Relaxed structures: ZnCdIn4O8

One point defect at a time was put into ZnCdIn4O8: In vacancy; Cd interstitial; Zn interstitial. The perfect cell has 28 atoms. Its lattice was held, and the atoms relaxed.

A neutral In vacancy in ZnCdIn4O8 (F-43m), 28-atom cell, spin-polarized, relaxed in PBEsol (VASP):
27
Lattice="-4.539 0 4.539 -4.539 0 -4.539 0 -9.078 0" pbc="T T T"
O -3.604 -5.721 -3.297
Cd -2.298 -2.261 -2.241
O -3.318 -7.89 -1.221
In -3.376 -5.66 -1.163
O -5.5 -5.557 -1.212
O -5.731 -1.201 -1.206
In -5.719 -3.438 -1.082
O -3.545 -3.494 -0.994
O -1.242 -5.721 -0.935
Zn -4.513 -0.011 -0.026
Zn -0.062 -4.483 0.062
O -0.972 -8.089 0.972
O -3.327 -5.557 0.961
O -5.567 -3.412 1.028
O -8.051 -1.008 1.008
In -7.87 -7.884 1.1
In -1.131 -1.138 1.131
O -5.726 -8.103 1.187
In -3.457 -3.438 1.18
O -1.234 -3.306 1.234
O -3.333 -1.201 1.192
Cd -2.225 -6.873 2.225
In -5.639 -7.884 3.331
O -3.387 -3.36 3.387
In -3.395 -1.135 3.395
O -3.491 -8.043 3.491
O -5.547 -1.008 3.512

A neutral Cd interstitial in ZnCdIn4O8 (F-43m), 28-atom cell, relaxed in PBEsol (VASP):
29
Lattice="-4.539 0 4.539 -4.539 0 -4.539 0 -9.078 0" pbc="T T T"
In -3.56 -7.957 -3.404
O -3.564 -1.104 -3.408
O -3.464 -5.804 -3.308
O -3.425 -7.971 -1.217
In -1.209 -7.984 -1.052
O -1.262 -5.822 -1.106
In -3.449 -5.72 -1.117
In -5.811 -3.703 -1.115
Cd -3.393 -1.475 -1.139
O -5.794 -1.217 -1.099
O -3.655 -3.62 -0.951
O -1.155 -1.113 -0.999
O -5.628 -5.862 -0.933
Zn -5.165 -8.379 -0.469
Zn -0.089 -4.631 0.068
O -3.658 -5.744 1.038
O -5.646 -3.62 1.04
O -1.145 -8.234 1.084
In -5.813 -5.72 1.247
In -3.466 -3.643 1.23
In -1.22 -1.316 1.197
O -5.913 -7.971 1.271
O -1.271 -3.502 1.256
Cd -5.834 -1.475 1.302
O -3.427 -1.446 1.268
Cd -2.432 -6.949 2.264
O -3.44 -3.501 3.425
In -3.498 -1.315 3.475
O -3.612 -8.234 3.551

A neutral Zn interstitial in ZnCdIn4O8 (F-43m), 28-atom cell, relaxed in PBEsol (VASP):
29
Lattice="-4.539 0 4.539 -4.539 0 -4.539 0 -9.078 0" pbc="T T T"
O -5.511 -7.927 -3.546
O -3.394 -5.618 -3.364
O -5.581 -3.394 -3.364
In -5.632 -1.045 -3.396
Cd -6.832 -6.812 -2.17
O -3.34 -7.897 -1.218
O -1.271 -5.814 -1.245
In -3.432 -5.707 -1.151
In -5.542 -3.306 -1.151
O -7.703 -3.199 -1.246
O -5.635 -1.116 -1.218
In -7.829 -1.033 -1.191
O -8.068 -8.015 -0.989
O -5.549 -5.492 -1.019
O -3.425 -3.521 -1.019
Zn -4.487 -9.046 -0.011
Zn -0.818 -5.406 0.584
Zn -8.157 -3.606 0.583
O -3.423 -5.508 1.015
O -5.55 -3.505 1.015
O -8.003 -1.085 0.994
In -7.882 -7.967 1.143
In -5.609 -5.67 1.133
In -3.365 -3.342 1.132
O -5.693 -7.867 1.152
O -3.281 -1.145 1.153
Cd -6.681 -2.201 2.367
In -5.685 -7.98 3.348
O -5.445 -0.998 3.55
